Relaxed structures: Ti5C2N3

In Ti5C2N3, every Ti atom was replaced by Zr or Nb. Each began in the structure of Ti5C2N3, and the atoms and the lattice relaxed within its symmetry.

Zr5C2N3 (R-3m), relaxed in PBEsol (VASP):
{"group": "R-3m", "cell": {"a": 3.257, "c": 39.847}, "sites": [["C", "6c", 0, 0, 0.0998], ["N", "3b", 0, 0, 0.5], ["N", "6c", 0, 0, 0.3012], ["Zr", "3a", 0, 0, 0], ["Zr", "6c", 0, 0, 0.2006], ["Zr", "6c", 0, 0, 0.3999]]}

Nb5C2N3 (R-3m), unstable to distortion according to a learned potential, relaxed in PBEsol (VASP):
{"group": "R-3m", "cell": {"a": 3.111, "c": 38.389}, "sites": [["C", "6c", 0, 0, 0.0997], ["N", "3b", 0, 0, 0.5], ["N", "6c", 0, 0, 0.3002], ["Nb", "3a", 0, 0, 0], ["Nb", "6c", 0, 0, 0.2017], ["Nb", "6c", 0, 0, 0.4012]]}

Nb5C2N3 (R-3m), unstable to distortion according to a learned potential, relaxed in r2SCAN (VASP):
{"group": "R-3m", "cell": {"a": 3.131, "c": 38.809}, "sites": [["C", "6c", 0, 0, 0.0998], ["N", "3b", 0, 0, 0.5], ["N", "6c", 0, 0, 0.3002], ["Nb", "3a", 0, 0, 0], ["Nb", "6c", 0, 0, 0.2021], ["Nb", "6c", 0, 0, 0.4018]]}

Zr5C2N3 (R-3m), held on the lattice of Ti5C2N3, relaxed in PBEsol (VASP):
{"group": "R-3m", "cell": {"a": 2.998, "c": 36.76}, "sites": [["C", "6c", 0, 0, 0.0999], ["N", "3b", 0, 0, 0.5], ["N", "6c", 0, 0, 0.3008], ["Zr", "3a", 0, 0, 0], ["Zr", "6c", 0, 0, 0.2002], ["Zr", "6c", 0, 0, 0.3995]]}
